Trigonal Ir4PtNi2Al from first principles

Ir4PtNi2Al was built from Co4PtNi2Al (R-3m; itself made from Co2NiAl by substitution) by replacing Co by Ir.

How was it computed?
We optimised the atoms and lattice with plane-wave PBEsol in VASP, keeping the symmetry. For comparison we relaxed it with the machine-learned potential PET-OMat-S.

Computing times, on virtual CPUs of a shared server
Method | k-points | One run
PBEsol (VASP) | 11×11×11 | 2.1 min on 6 CPUs
PET-OMat-S | n/a | under 1 s on 1 CPU
One run is the wall time to compute the 8-atom cell from scratch, at fixed geometry with those k-points, plus any analysis of its bands, orbitals and charges, which differs between methods.

A machine-learned potential finds that this structure, once disturbed, distorts and gains at least 70 meV per atom. The density of states is a broadened average over interpolated bands, and can be 20% or more from the value at the Fermi level itself. The properties listed below are for a state with no moment on Ni.

Where are the atoms?
The crystal is trigonal (R-3m). Its primitive cell in extended XYZ format, in Å:
8
Lattice="-4.2119 0 0 2.1059 -3.6476 0 2.1059 1.2159 6.9142" pbc="T T T"
Al 2.106 -1.216 3.457
Ir -2.106 -1.216 1.02
Ir 0 0 2.65
Ir 0 -2.432 4.265
Ir 2.106 -1.216 5.894
Ni 0 -2.432 1.669
Ni 0 0 5.245
Pt 0 0 0

What is known of its stability?
At 0 K, PET-OMat-S finds it unstable against strain.

What does the calculation predict?
Method | Formation energy (eV/atom) | Volume per atom (Å³) | Density of states at E_F (states/eV per atom)
PBEsol | −0.023 | 13.28 | 1.33
PET-OMat-S | −0.060 | 13.70 | n/a

It has no band gap in PBEsol, and the states at the Fermi level are mainly Ir d and Ni d.